Sr2Pt8Sb5P7 (P1)

Sr2Pt8Sb5P7 was derived from SrPt4As6 (C2/c) by replacing As by Sb, then replacing 58.3% of the Sb by P in an ordered pattern.

How was it computed?
r2SCAN: meta-GGA DFT (VASP), gave the structure
HSE06: hybrid DFT (VASP), at the r2SCAN geometry

Computing times, on virtual CPUs of a shared Intel Xeon server
Method | k-points | One run
r2SCAN (VASP) | 3×3×2 | 6.7 min on 2 CPUs
TPSS (VASP) | 3×3×2 | 8.7 min on 2 CPUs
TASK (VASP) | 3×3×2 | 5.7 min on 2 CPUs
SCAN0 (VASP) | 2×2×1 | 8.7 min on 8 CPUs
HSE06 (VASP) | 2×2×1 | 6.5 min on 8 CPUs
One run is the wall time to compute the 22-atom cell from scratch, at fixed geometry with those k-points, plus any analysis of its bands, orbitals and charges, which differs between methods.

Spin-orbit coupling is left out of the properties listed below, though the crystal holds Pt and Sb. The formation energy's elemental references include orthorhombic P.

Where are the atoms?
The crystal is triclinic (P1). Its primitive cell in extended XYZ format, in Å:
22
Lattice="4.389 -4.1935 -0.0303 4.3793 4.1837 -0.0374 -0.2929 -0.01 12.1257" pbc="T T T"
P 5.112 -0.14 8.477
P 3.158 -0.229 9.758
P 5.3 0.1 2.215
P 5.207 -2.222 11.309
P 5.418 2.167 5.275
P 2.139 1.115 6.865
P 2.176 -1.111 0.744
Sb 3.26 0.188 3.738
Sb 3.182 2.059 0.581
Sb 3.125 -2.098 6.689
Sb 6.495 -1 5.428
Sb 6.266 0.993 11.454
Sr 4.245 -3.414 2.869
Sr 4.134 3.435 8.949
Pt -0.111 -0.048 12.077
Pt 0.14 0.03 6.034
Pt 4.023 -0.223 12.083
Pt 4.274 0.193 6.206
Pt 1.692 1.735 9.109
Pt 6.665 -1.675 2.942
Pt 6.56 1.773 9.052
Pt 6.088 2.337 2.94

What is known of its stability?
At 0 K, the machine-learned potential PET-OMat-S finds no imaginary vibration at the zone centre. Its r2SCAN energy of mixing from SrPt4Sb6 and SrPt4P6 in the C2/c structure is +74 meV/atom.

What does the calculation predict?
Method | Band gap (eV) | Formation energy (eV/atom) | Volume per atom (Å³)
r2SCAN | 0.23 | −0.760 | 20.24
HSE06 | 0.44 | n/a | n/a

SCAN0 typically makes a semiconductor's gap 0.7 eV too wide. The hybrid SCAN0 in the program VASP disagrees on the band gap, giving 1.42 eV.